Relaxed structures: InGaAl3Sb5

In InGaAl3Sb5, one Sb atom in 15 (next to 2 Al and 2 In) was replaced by Si or As. All runs used one cell of 30 atoms, in which the atoms and the lattice relaxed.

InGaAl3Sb5 (P1), relaxed in r2SCAN (VASP):
30
Lattice="-1.6987 -4.4135 6.0065 -1.6978 8.8239 6.0045 -9.7826 2.2065 -6.0066" pbc="T T T"
Al -8.558 4.412 -2.424
In -4.245 0.001 -1.201
Sb -8.93 2.205 -0.933
Sb -8.93 6.618 -0.934
Ga -11.43 2.208 0.005
Ga -11.43 6.621 0.005
Sb -4.723 2.207 0.454
Al -7.29 -2.208 1.19
Al -7.289 2.205 1.19
Al -7.289 6.617 1.189
Al -2.917 -2.208 2.421
Al -2.917 2.204 2.42
Sb -7.755 -0.002 2.635
Sb -7.755 4.411 2.634
Sb -7.755 8.823 2.634
Al -10.256 4.411 3.582
Al -10.256 8.823 3.581
Sb -3.266 -0.002 3.9
Sb -3.266 4.41 3.899
In -5.944 0 4.805
In -5.943 4.413 4.804
Sb -10.628 6.616 5.072
Ga -13.128 6.619 6.011
Sb -6.421 2.206 6.46
Sb -6.421 6.618 6.459
Sb -2.112 -2.206 7.464
Sb -2.112 2.206 7.463
Sb -2.111 6.619 7.462
Al -4.615 2.203 8.426
Sb -4.964 4.409 9.905

InGaAl3Sb5 (P1), relaxed in PBEsol (VASP):
30
Lattice="-1.693 -4.3994 5.9859 -1.6908 8.7944 5.9832 -9.7496 2.1985 -5.9865" pbc="T T T"
Al -8.531 4.397 -2.416
In -4.228 0.002 -1.198
Sb -8.904 2.197 -0.929
Sb -8.903 6.595 -0.93
Ga -11.393 2.197 0.005
Ga -11.393 6.595 0.004
Sb -4.705 2.2 0.447
Al -7.265 -2.2 1.186
Al -7.264 2.197 1.185
Al -7.264 6.595 1.184
Al -2.907 -2.202 2.412
Al -2.906 2.196 2.411
Sb -7.725 -0.002 2.63
Sb -7.724 4.396 2.63
Sb -7.724 8.794 2.629
Al -10.223 4.395 3.569
Al -10.222 8.793 3.568
Sb -3.256 -0.003 3.889
Sb -3.255 4.395 3.888
In -5.921 0 4.787
In -5.92 4.398 4.786
Sb -10.596 6.594 5.055
Ga -13.085 6.594 5.989
Sb -6.397 2.199 6.432
Sb -6.396 6.597 6.431
Sb -2.103 -2.201 7.433
Sb -2.102 2.197 7.433
Sb -2.102 6.595 7.432
Al -4.598 2.195 8.396
Sb -4.948 4.393 9.873

Si substituting for Sb (next to 2 Al and 2 In) in InGaAl3Sb5 (P1), 1 in 15, relaxed in r2SCAN (VASP):
30
Lattice="-1.6924 -4.3968 5.9859 -1.7184 8.7552 5.9503 -9.7294 2.2273 -5.9597" pbc="T T T"
Al -8.507 4.399 -2.415
Sb -8.885 2.214 -0.914
Sb -8.894 6.6 -0.932
Ga -11.381 2.204 0.005
Ga -11.387 6.604 -0.003
Sb -4.699 2.178 0.417
Al -7.236 2.211 1.209
Al -7.263 6.594 1.199
Al -2.931 2.191 2.403
Sb -7.712 -0.013 2.605
Sb -7.707 8.805 2.63
Sb -7.702 4.406 2.664
Al -10.218 8.769 3.542
Al -10.21 4.4 3.563
Sb -3.261 -0.032 3.848
Sb -3.32 4.387 3.888
In -5.915 0.008 4.765
In -5.962 4.571 4.906
In -5.969 8.565 4.868
Sb -10.572 6.589 5.068
Ga -13.086 6.572 5.961
Sb -6.406 2.223 6.413
Si -6.431 6.585 6.454
Al -8.789 6.558 7.109
Sb -2.122 -2.208 7.422
Sb -2.126 2.179 7.405
Sb -2.171 6.563 7.405
Al -4.745 6.534 8.23
Al -4.618 2.177 8.389
Sb -5.015 4.387 9.841

Si substituting for Sb (next to 2 Al and 2 In) in InGaAl3Sb5 (P1), 1 in 15, relaxed in PBEsol (VASP):
30
Lattice="-1.6862 -4.3825 5.9648 -1.7098 8.7225 5.9269 -9.6971 2.2187 -5.9406" pbc="T T T"
Al -8.481 4.382 -2.407
Sb -8.857 2.204 -0.909
Sb -8.866 6.576 -0.93
Ga -11.344 2.195 0.005
Ga -11.35 6.579 -0.007
Sb -4.678 2.168 0.404
Al -7.208 2.2 1.203
Al -7.237 6.568 1.193
Al -2.922 2.182 2.393
Sb -7.683 -0.018 2.597
Sb -7.674 8.775 2.623
Sb -7.669 4.388 2.659
Al -10.177 4.383 3.547
Al -10.182 8.733 3.526
Sb -3.246 -0.036 3.836
Sb -3.312 4.37 3.877
In -5.889 0.007 4.744
In -5.943 8.532 4.845
In -5.939 4.554 4.887
Sb -10.539 6.563 5.051
Ga -13.042 6.544 5.936
Sb -6.38 2.214 6.382
Si -6.405 6.562 6.423
Al -8.756 6.53 7.078
Sb -2.114 -2.203 7.392
Sb -2.118 2.171 7.373
Sb -2.16 6.538 7.375
Al -4.724 6.507 8.197
Al -4.602 2.167 8.358
Sb -4.998 4.372 9.807

As substituting for Sb (next to 2 Al and 2 In) in InGaAl3Sb5 (P1), 1 in 15, relaxed in r2SCAN (VASP):
30
Lattice="-1.6907 -4.3938 5.9794 -1.6897 8.785 5.9777 -9.7195 2.1965 -5.9748" pbc="T T T"
Al -8.486 4.381 -2.423
Sb -8.865 2.198 -0.918
Sb -8.863 6.582 -0.934
Ga -11.364 2.181 -0.012
Ga -11.354 6.591 0.008
Sb -4.692 2.184 0.448
Al -7.235 2.207 1.211
Al -7.248 6.59 1.196
Al -2.92 2.206 2.425
Sb -7.679 -0.025 2.6
Sb -7.68 8.794 2.632
Sb -7.696 4.408 2.661
Al -10.199 4.393 3.564
Al -10.199 8.794 3.553
Sb -3.257 -0.025 3.846
Sb -3.276 4.407 3.906
In -5.907 0.009 4.781
In -5.934 4.489 4.874
In -5.932 8.685 4.865
Sb -10.518 6.59 5.065
Ga -13.037 6.598 5.979
Sb -6.386 2.213 6.438
As -6.386 6.588 6.439
Al -8.779 6.577 7.135
Sb -2.112 -2.194 7.433
Sb -2.106 2.186 7.413
Sb -2.15 6.59 7.416
Al -4.709 6.575 8.282
Al -4.591 2.195 8.397
Sb -4.965 4.397 9.853

As substituting for Sb (next to 2 Al and 2 In) in InGaAl3Sb5 (P1), 1 in 15, relaxed in PBEsol (VASP):
30
Lattice="-1.6849 -4.3802 5.9594 -1.683 8.7571 5.9575 -9.6892 2.189 -5.9561" pbc="T T T"
Al -8.46 4.365 -2.416
Sb -8.841 2.191 -0.913
Sb -8.837 6.559 -0.932
Ga -11.312 -2.179 0.001
Ga -11.331 2.175 -0.013
Ga -11.316 6.569 0.007
Sb -4.675 2.178 0.44
Al -7.212 2.2 1.208
Al -7.226 6.569 1.192
Al -2.91 2.2 2.417
Sb -7.651 -0.028 2.592
Sb -7.651 8.767 2.628
Sb -7.668 4.394 2.658
Al -10.168 8.766 3.54
Al -10.171 4.378 3.551
Sb -3.246 -0.027 3.834
Sb -3.267 4.393 3.897
In -5.884 0.008 4.762
In -5.909 8.66 4.847
In -5.912 4.472 4.856
Sb -10.488 6.569 5.049
Sb -6.364 2.204 6.412
As -6.361 6.567 6.407
Al -8.75 6.553 7.109
Sb -2.105 -2.186 7.405
Sb -2.099 2.18 7.383
Sb -2.14 6.57 7.387
Al -4.691 6.552 8.253
Al -4.575 2.188 8.37
Sb -4.949 4.384 9.824
